Relaxed structures: In3Cu5O4

In In3Cu5O4, every Cu atom was replaced by Li, Na or Ag. Each began in the structure of In3Cu5O4, and the atoms and the lattice relaxed within its symmetry.

In3Cu5O4 (C2/m), unstable to distortion according to a learned potential, relaxed in PBE (VASP):
{"group": "C2/m", "cell": {"a": 10.585, "b": 6.028, "c": 7.89, "beta": 122.91}, "sites": [["Cu", "2c", 0, 0, 0.5], ["Cu", "4e", 0.25, 0.25, 0], ["Cu", "4f", 0.25, 0.25, 0.5], ["In", "2a", 0, 0, 0], ["In", "2b", 0, 0.5, 0], ["In", "2d", 0, 0.5, 0.5], ["O", "4i", 0.1257, 0, 0.4003], ["O", "4i", 0.1503, 0.5, 0.8569]]}

In3Li5O4 (C2/m), unstable to distortion according to a learned potential, relaxed in PBE (VASP):
{"group": "C2/m", "cell": {"a": 9.545, "b": 6.577, "c": 6.156, "beta": 118.45}, "sites": [["In", "2a", 0, 0, 0], ["In", "2b", 0, 0.5, 0], ["In", "2c", 0, 0, 0.5], ["Li", "2d", 0, 0.5, 0.5], ["Li", "4e", 0.25, 0.25, 0], ["Li", "4f", 0.25, 0.25, 0.5], ["O", "4i", 0.166, 0.5, 0.8282], ["O", "4i", 0.2164, 0.5, 0.3466]]}

In3Ag5O4 (C2/m), unstable to distortion according to a learned potential, relaxed in PBE (VASP):
{"group": "C2/m", "cell": {"a": 11.459, "b": 6.397, "c": 8.066, "beta": 124.1}, "sites": [["Ag", "2c", 0, 0, 0.5], ["Ag", "4e", 0.25, 0.25, 0], ["Ag", "4f", 0.25, 0.25, 0.5], ["In", "2a", 0, 0, 0], ["In", "2b", 0, 0.5, 0], ["In", "2d", 0, 0.5, 0.5], ["O", "4i", 0.1096, 0, 0.3589], ["O", "4i", 0.116, 0.5, 0.8404]]}
